Relaxed structures: CdSe

Hydrostatic pressure was applied to CdSe. The atoms and the lattice relaxed at each pressure.

CdSe (P63mc), at 0.5 GPa, relaxed in r2SCAN (VASP):
{"group": "P6_3mc", "cell": {"a": 4.329, "c": 7.063}, "sites": [["Cd", "2b", "1/3", "2/3", 0.0005], ["Se", "2b", "1/3", "2/3", 0.3763]]}

CdSe (P63mc), at 0.5 GPa, relaxed in WC (GPAW):
{"group": "P6_3mc", "cell": {"a": 4.284, "c": 6.994}, "sites": [["Cd", "2b", "1/3", "2/3", 0.0006], ["Se", "2b", "1/3", "2/3", 0.3762]]}

CdSe (P63mc), at 1 GPa, relaxed in r2SCAN (VASP):
{"group": "P6_3mc", "cell": {"a": 4.316, "c": 7.042}, "sites": [["Cd", "2b", "1/3", "2/3", 0.0005], ["Se", "2b", "1/3", "2/3", 0.3763]]}

CdSe (P63mc), at 1 GPa, relaxed in WC (GPAW):
{"group": "P6_3mc", "cell": {"a": 4.271, "c": 6.974}, "sites": [["Cd", "2b", "1/3", "2/3", 0.0006], ["Se", "2b", "1/3", "2/3", 0.3762]]}

CdSe (P63mc), at 2 GPa, relaxed in WC (GPAW):
{"group": "P6_3mc", "cell": {"a": 4.247, "c": 6.938}, "sites": [["Cd", "2b", "1/3", "2/3", 0.0007], ["Se", "2b", "1/3", "2/3", 0.3761]]}
